Magnetic moments of BiCr3F12 (Im-3m)

The starting structure is that of Cu3AsF12 (Im-3m), with Cu replaced by Cr, and As replaced by Bi.

Method
VASP relaxed the atoms and the lattice in PBE+U, with PBE PAW potentials (F, Cr_pv, Bi), a 520 eV cutoff, Gaussian smearing of 0.05 eV, U = 3.7 eV on Cr d and 4×4×4 k-points along the computed cell's own vectors. r2SCAN was run once at that geometry, with no U, from the same starting spins. Its potential for Cr has the 3p shell in the core. The spins are collinear and spin–orbit coupling is left out, so no moment has an orbital part. An atom's moment is the part within a sphere round it, so the atoms' moments needn't add up to the cell's. In a test, such moments on V to Ni lay typically 0.2 to 0.4 μB from measured ordered moments. In a test, a search of spin orders like the one below ended with antiparallel spins for three in four known antiferromagnets, and with parallel ones for seven in eight ferromagnets.

Computing times, on virtual CPUs of a shared Intel Xeon server
Method | k-points | Work | Runs | Total CPU time
PBE+U (VASP) | 4×4×4 | 1 cell of 16 atoms, relaxed | 5 | 58 min
r2SCAN (VASP) | 4×4×4 | 1 cell of 16 atoms, fixed geometry | 1 | 54 min
A total includes any relaxation, mostly from another method's geometry, and further runs for band edges, spin states, other properties or references, whose cells and meshes can differ.

A machine-learned potential finds that the relaxed structure, once disturbed, distorts and gains about 22 meV per atom or more. The PBE+U formation energy is against the pure elements, each relaxed by the same method but with no U on Cr. It includes the fitted corrections of Wang et al. (2021) that the Materials Project uses: −0.462 eV for each F and −1.999 eV for each Cr. In a test on known compounds, such values lay typically 0.05 eV per atom from measured enthalpies, and over 0.18 in one case of ten. It doesn't show whether the crystal is stable against other compounds.

Structure
The crystal is cubic (Im-3m). Its 16-atom cell in extended XYZ format, in Å:
16
Lattice="-4.0718 4.0718 4.0718 4.0718 -4.0718 4.0718 4.0718 4.0718 -4.0718" pbc="T T T"
F 4.072 0 2.036
F 0 5.947 0
F 5.947 0 0
F 2.197 0 0
F 0 0 2.197
F 0 2.197 0
F 0 0 5.947
F 0 4.072 2.036
F 2.036 4.072 0
F 2.036 0 4.072
F 4.072 2.036 0
F 0 2.036 4.072
Cr 0 4.072 0
Cr 4.072 0 0
Cr 0 0 4.072
Bi 0 0 0

Spin moments in μB, in the same order of atoms:
PBE+U: 0.00 0.01 0.01 0.01 −0.01 0.01 −0.01 0.00 0.00 0.00 0.00 0.00 2.90 2.90 −2.91 0.00
r2SCAN: 0.01 0.02 0.02 0.02 −0.02 0.02 −0.02 0.01 0.00 0.00 0.00 0.00 2.86 2.86 −2.87 0.00

Results
Property | Method and value
Net spin moment of the 16-atom cell | PBE+U gives 3.00 μB, r2SCAN gives 3.00 μB
Formation energy | PBE+U gives −2.914 eV/atom
Volume | PBE+U gives 16.88 Å³ per atom

In PBE+U the state given has antiparallel spins that don't cancel, and a gap at the computed k-points. Its spins started with sizes of 4 μB on Cr. The crystal was first relaxed from a start with parallel spins, and one other pattern of signs was then tried at that geometry. That lay 13 meV per atom of Cr below the first state, so it was relaxed in its turn and is the one given. The first had parallel spins, with a net moment of 9.00 μB for this cell. An order that wasn't tried may lie lower. The relaxation kept the symmetry of the atoms and their starting spins. Any distortions of under 0.02 Å were then averaged out.